Relaxed structures: Ni7Au

In Ni7Au, one Au atom in 4 was replaced by Co or Zn. All runs used one cell of 32 atoms, in which the atoms and the lattice relaxed.

Co substituting for Au in Ni7Au (Fm-3m), 1 in 4, spin-polarized, relaxed in PBEsol:
{"group": "Pm-3m", "cell": {"a": 7.072}, "sites": [["Au", "3c", 0, 0.5, 0.5], ["Co", "1a", 0, 0, 0], ["Ni", "1b", 0.5, 0.5, 0.5], ["Ni", "3d", 0, 0, 0.5], ["Ni", "12i", 0, 0.2431, 0.2431], ["Ni", "12j", 0.2485, 0.2485, 0.5]]}

Zn substituting for Au in Ni7Au (Fm-3m), 1 in 4, spin-polarized, relaxed in PBEsol:
{"group": "Pm-3m", "cell": {"a": 7.085}, "sites": [["Au", "3c", 0, 0.5, 0.5], ["Ni", "1b", 0.5, 0.5, 0.5], ["Ni", "3d", 0, 0, 0.5], ["Ni", "12i", 0, 0.2453, 0.2453], ["Ni", "12j", 0.2488, 0.2488, 0.5], ["Zn", "1a", 0, 0, 0]]}
